Relaxed structures: CaMg6In4

One point defect at a time was put into CaMg6In4: Mg vacancy (11-fold site); In vacancy (6-fold site). The perfect cell has 33 atoms. Its lattice was held, and the atoms relaxed.

CaMg6In4 (P-6m2), relaxed in r2SCAN:
{"group": "P-6m2", "cell": {"a": 8.344, "c": 4.545}, "sites": [["Ca", "1a", 0, 0, 0], ["In", "1c", "1/3", "2/3", 0], ["In", "3k", 0.391, 0.1955, 0.5], ["Mg", "3j", 0.5332, 0.0663, 0], ["Mg", "3k", 0.2062, 0.4125, 0.5]]}

CaMg6In4 (P-6m2), relaxed in PBEsol:
{"group": "P-6m2", "cell": {"a": 8.309, "c": 4.521}, "sites": [["Ca", "1a", 0, 0, 0], ["In", "1c", "1/3", "2/3", 0], ["In", "3k", 0.3931, 0.1966, 0.5], ["Mg", "3j", 0.5329, 0.0658, 0], ["Mg", "3k", 0.205, 0.4101, 0.5]]}

A neutral Mg vacancy (11-fold site) in CaMg6In4 (P-6m2), 33-atom cell, relaxed in r2SCAN (doubtful: the cells may differ in a second way, such as a distortion that only some of them made, so their differences needn't come from the stated change):
32
Lattice="-8.3437 0 -4.5448 4.1718 7.2258 -4.5448 4.1718 -7.2258 -4.5448" pbc="T T T"
In -0.283 -2.416 -11.418
Mg 4.194 0.573 -9.455
Ca -0.165 0.033 -9.142
In 0.022 4.824 -9.06
Mg -4.173 0.465 -9.019
Mg 2.608 3.333 -8.805
Mg -2.571 3.307 -8.724
In -0.08 -3.739 -7.021
Mg 2.318 -1.905 -6.94
Mg 5.487 -1.146 -6.863
In 2.255 0.986 -6.933
In -2.221 -5.773 -6.761
Mg -4.608 -4.179 -6.771
Mg 4.638 -4.217 -6.791
Mg -2.373 -1.908 -6.843
In 5.223 1.802 -6.817
Mg 0.024 2.923 -6.813
Mg 1.652 5.744 -6.821
Mg -1.647 5.768 -6.817
Mg -5.536 -1.055 -6.694
In -2.193 0.967 -6.681
In 4.445 4.78 -6.701
In -5.146 1.939 -6.613
Mg -2.602 3.334 -4.942
Mg 2.589 3.301 -4.83
Mg 1.683 -3.844 -4.615
In 0.005 4.795 -4.574
Ca 4.061 -7.099 -4.493
In 4.151 -2.396 -4.545
Ca 0.209 -0.121 -4.545
Mg -4.188 0.586 -4.148
In -1.934 1.416 -2.409

A neutral Mg vacancy (11-fold site) in CaMg6In4 (P-6m2), 33-atom cell, relaxed in PBEsol (doubtful: a reported test of magnetic order or of stability may not show what is said of it):
32
Lattice="-8.3095 0 -4.5206 4.1547 7.1962 -4.5206 4.1547 -7.1962 -4.5206" pbc="T T T"
In -0.276 -2.408 -11.335
Mg 4.176 0.567 -9.4
Ca -0.162 0.046 -9.092
In -4.145 -2.404 -9.041
Ca 8.188 0.118 -8.991
Mg -4.17 0.46 -8.965
In 0.021 4.799 -9.017
Mg 2.594 3.325 -8.778
Mg -2.558 3.297 -8.683
In -0.086 -3.723 -7.009
Mg 2.292 -1.878 -6.902
In 2.249 0.996 -6.897
Mg 4.617 -4.224 -6.757
Mg -2.343 -1.886 -6.805
Mg 5.481 -1.131 -6.824
In 5.2 1.795 -6.781
Mg 0.027 2.899 -6.776
Mg 1.658 5.723 -6.786
Mg -1.65 5.75 -6.781
In -2.207 -5.753 -6.748
Mg -4.589 -4.181 -6.738
Mg -5.537 -1.046 -6.66
In 4.417 4.751 -6.665
In -2.187 0.971 -6.645
In -5.128 1.936 -6.552
Mg -2.572 3.321 -4.905
Mg 2.573 3.287 -4.784
Mg 1.672 -3.815 -4.597
Ca 0.198 -0.114 -4.521
In 0.009 4.778 -4.545
Mg -4.162 0.567 -4.136
In -1.935 1.409 -2.396

A neutral In vacancy (6-fold site) in CaMg6In4 (P-6m2), 33-atom cell, relaxed in r2SCAN:
32
Lattice="-8.3437 0 -4.5448 4.1718 7.2258 -4.5448 4.1718 -7.2258 -4.5448" pbc="T T T"
Mg -2.477 3.364 -9.159
Mg -1.695 -3.888 -9.129
Ca -0.05 0.029 -9.09
Mg 4.189 0.504 -9.131
Mg 1.658 -3.88 -9.048
Mg -4.152 0.463 -9.02
Ca -4.05 7.135 -8.977
Mg 2.566 -1.54 -6.854
In 5.908 1.32 -6.865
In -1.683 -5.753 -6.802
Mg 3.925 -4.38 -6.819
Mg -4.185 -4.256 -6.787
In -0.03 -2.892 -6.833
Mg 5.779 -1.588 -6.798
Mg -5.747 -1.499 -6.817
Mg -2.578 -1.474 -6.847
In -6.098 1.369 -6.846
In -2.361 1.449 -6.769
In 2.548 1.402 -6.806
Mg 0.093 3.015 -6.836
In -4.112 4.318 -6.829
In 4.109 4.596 -6.788
Mg -1.555 5.773 -6.78
Mg 1.584 6.017 -6.816
Ca 0.139 -0.061 -4.657
In 4.124 -2.47 -4.565
Mg -4.231 0.554 -4.604
Mg -1.652 -3.814 -4.506
Mg 1.576 -3.838 -4.485
In -4.143 -2.336 -4.524
Mg 2.522 3.361 -4.545
In 0.029 4.8 -4.545

A neutral In vacancy (6-fold site) in CaMg6In4 (P-6m2), 33-atom cell, relaxed in PBEsol:
32
Lattice="-8.3095 0 -4.5206 4.1547 7.1962 -4.5206 4.1547 -7.1962 -4.5206" pbc="T T T"
Mg -1.703 -3.868 -9.07
Mg 4.2 0.503 -9.094
Mg -2.462 3.36 -9.108
Mg 1.665 -3.888 -8.988
Ca -0.044 0.025 -9.041
Mg -4.141 0.453 -8.975
Ca -4.031 7.101 -8.92
In -1.674 -5.735 -6.759
Mg 3.855 -4.427 -6.774
In -0.025 -2.879 -6.803
Mg 5.766 -1.583 -6.756
Mg -5.74 -1.483 -6.781
Mg -2.559 -1.463 -6.822
Mg 2.548 -1.513 -6.832
In 5.879 1.32 -6.812
In -6.053 1.383 -6.809
In 2.557 1.412 -6.78
Mg 0.099 2.994 -6.805
In -4.099 4.276 -6.781
In 4.085 4.55 -6.753
Mg 1.607 6.071 -6.788
Mg -4.167 -4.249 -6.74
In -2.358 1.445 -6.75
Mg -1.57 5.746 -6.73
Ca 0.145 -0.06 -4.641
Mg -4.2 0.57 -4.564
Mg -1.656 -3.787 -4.492
Mg 1.561 -3.843 -4.477
In 4.087 -2.471 -4.547
In -4.126 -2.304 -4.494
Mg 2.511 3.348 -4.521
In 0.038 4.776 -4.521
